Relaxed structures: PS3F

Biaxial strain was applied to PS3F in the (100) plane. Positive strain is tensile. Indices refer to the conventional cell of the ordered crystal (Pc). The atoms and the rest of the lattice relaxed, so that the only stress is the imposed one.

PS3F (Pc), relaxed in rev-vdW-DF2 (Quantum ESPRESSO):
{"group": "Pc", "cell": {"a": 5.764, "b": 6.451, "c": 6.986, "beta": 119.48}, "sites": [["F", "2a", 0.7519, 0.2555, 0.542], ["P", "2a", 0.9944, 0.1973, 0.5019], ["S", "2a", 0.0771, 0.1231, 0.0962], ["S", "2a", 0.3067, 0.3676, 0.6471], ["S", "2a", 0.7685, 0.2154, 0.1489]]}

PS3F (Pc), relaxed in r2SCAN+D3(BJ) (VASP):
{"group": "Pc", "cell": {"a": 5.735, "b": 6.414, "c": 6.948, "beta": 119.36}, "sites": [["F", "2a", 0.755, 0.2573, 0.5417], ["P", "2a", 0.9935, 0.1976, 0.502], ["S", "2a", 0.0752, 0.1192, 0.0982], ["S", "2a", 0.3041, 0.3655, 0.642], ["S", "2a", 0.7709, 0.2116, 0.1521]]}

PS3F (Pc), +1.2% biaxial strain in the (100) plane, relaxed in HSE06+D3 (VASP):
{"group": "Pc", "cell": {"a": 5.963, "b": 6.598, "c": 7.183, "beta": 120.45}, "sites": [["F", "2a", 0.7707, 0.257, 0.5401], ["P", "2a", 0.9932, 0.1858, 0.5006], ["S", "2a", 0.0606, 0.1193, 0.1035], ["S", "2a", 0.3041, 0.3382, 0.632], ["S", "2a", 0.77, 0.1965, 0.1597]]}

PS3F (Pc), +1.2% biaxial strain in the (100) plane, relaxed in rev-vdW-DF2 (Quantum ESPRESSO):
{"group": "Pc", "cell": {"a": 5.753, "b": 6.523, "c": 7.077, "beta": 120.31}, "sites": [["F", "2a", 0.2494, 0.2542, 0.462], ["P", "2a", 0.0049, 0.1946, 0.4982], ["S", "2a", 0.234, 0.211, 0.8502], ["S", "2a", 0.6896, 0.3635, 0.3529], ["S", "2a", 0.9236, 0.1222, 0.9008]]}

PS3F (Pc), +1.2% biaxial strain in the (100) plane, relaxed in r2SCAN+D3(BJ) (VASP):
{"group": "Pc", "cell": {"a": 5.722, "b": 6.49, "c": 7.035, "beta": 120.16}, "sites": [["F", "2a", 0.2468, 0.2554, 0.4625], ["P", "2a", 0.0058, 0.1947, 0.4981], ["S", "2a", 0.2312, 0.207, 0.8469], ["S", "2a", 0.6926, 0.3615, 0.3576], ["S", "2a", 0.925, 0.1182, 0.8988]]}

PS3F (Pc), +2.4% biaxial strain in the (100) plane, relaxed in HSE06+D3 (VASP):
{"group": "Pc", "cell": {"a": 5.959, "b": 6.676, "c": 7.269, "beta": 121.12}, "sites": [["F", "2a", 0.2296, 0.2547, 0.4629], ["P", "2a", 0.0062, 0.182, 0.4995], ["S", "2a", 0.2322, 0.1918, 0.8391], ["S", "2a", 0.6921, 0.3316, 0.3677], ["S", "2a", 0.9413, 0.1193, 0.8949]]}

PS3F (Pc), +2.4% biaxial strain in the (100) plane, relaxed in rev-vdW-DF2 (Quantum ESPRESSO):
{"group": "Pc", "cell": {"a": 5.743, "b": 6.6, "c": 7.161, "beta": 121.05}, "sites": [["F", "2a", 0.2509, 0.2522, 0.4658], ["P", "2a", 0.0043, 0.1917, 0.4983], ["S", "2a", 0.2359, 0.2067, 0.8492], ["S", "2a", 0.6863, 0.3592, 0.3526], ["S", "2a", 0.9241, 0.1212, 0.8981]]}

PS3F (Pc), +2.4% biaxial strain in the (100) plane, relaxed in r2SCAN+D3(BJ) (VASP):
{"group": "Pc", "cell": {"a": 5.711, "b": 6.567, "c": 7.119, "beta": 120.87}, "sites": [["F", "2a", 0.2486, 0.2529, 0.4666], ["P", "2a", 0.0052, 0.1918, 0.4982], ["S", "2a", 0.2327, 0.2028, 0.8459], ["S", "2a", 0.6897, 0.3574, 0.3568], ["S", "2a", 0.9251, 0.1175, 0.8964]]}

PS3F (Pc), +3.6% biaxial strain in the (100) plane, relaxed in HSE06+D3 (VASP):
{"group": "Pc", "cell": {"a": 5.964, "b": 6.754, "c": 7.354, "beta": 121.78}, "sites": [["F", "2a", 0.2293, 0.252, 0.4655], ["P", "2a", 0.0057, 0.1778, 0.4995], ["S", "2a", 0.2343, 0.1873, 0.8379], ["S", "2a", 0.6884, 0.3241, 0.3673], ["S", "2a", 0.9438, 0.1198, 0.8937]]}

PS3F (Pc), +3.6% biaxial strain in the (100) plane, relaxed in rev-vdW-DF2 (Quantum ESPRESSO):
{"group": "Pc", "cell": {"a": 5.739, "b": 6.678, "c": 7.245, "beta": 121.76}, "sites": [["F", "2a", 0.2516, 0.2501, 0.469], ["P", "2a", 0.0036, 0.1882, 0.4984], ["S", "2a", 0.2384, 0.2023, 0.8482], ["S", "2a", 0.6823, 0.3532, 0.3523], ["S", "2a", 0.9255, 0.121, 0.896]]}

PS3F (Pc), +3.6% biaxial strain in the (100) plane, relaxed in r2SCAN+D3(BJ) (VASP):
{"group": "Pc", "cell": {"a": 5.707, "b": 6.644, "c": 7.202, "beta": 121.63}, "sites": [["F", "2a", 0.249, 0.2513, 0.4697], ["P", "2a", 0.0046, 0.1883, 0.4983], ["S", "2a", 0.2358, 0.1977, 0.845], ["S", "2a", 0.6854, 0.3512, 0.3572], ["S", "2a", 0.9266, 0.1169, 0.8938]]}

PS3F (Pc), +3.6% biaxial strain in the (100) plane, other dimensions held, relaxed in HSE06+D3 (VASP):
{"group": "Pc", "cell": {"a": 6.021, "b": 6.754, "c": 7.353, "beta": 120.63}, "sites": [["F", "2a", 0.2239, 0.2512, 0.4607], ["P", "2a", 0.0058, 0.1763, 0.4997], ["S", "2a", 0.2306, 0.1881, 0.834], ["S", "2a", 0.6932, 0.3202, 0.3719], ["S", "2a", 0.948, 0.1221, 0.8976]]}

PS3F (Pc), +3.6% biaxial strain in the (100) plane, other dimensions held, relaxed in rev-vdW-DF2 (Quantum ESPRESSO):
{"group": "Pc", "cell": {"a": 5.815, "b": 6.678, "c": 7.245, "beta": 120.42}, "sites": [["F", "2a", 0.2449, 0.2492, 0.4636], ["P", "2a", 0.0041, 0.1865, 0.4987], ["S", "2a", 0.2333, 0.2037, 0.8437], ["S", "2a", 0.688, 0.3475, 0.357], ["S", "2a", 0.9311, 0.1237, 0.901]]}

PS3F (Pc), +3.6% biaxial strain in the (100) plane, other dimensions held, relaxed in r2SCAN+D3(BJ) (VASP):
{"group": "Pc", "cell": {"a": 5.784, "b": 6.644, "c": 7.202, "beta": 120.27}, "sites": [["F", "2a", 0.2422, 0.2501, 0.4641], ["P", "2a", 0.005, 0.1864, 0.4986], ["S", "2a", 0.2308, 0.1994, 0.8405], ["S", "2a", 0.6911, 0.3455, 0.3616], ["S", "2a", 0.9323, 0.1199, 0.8992]]}
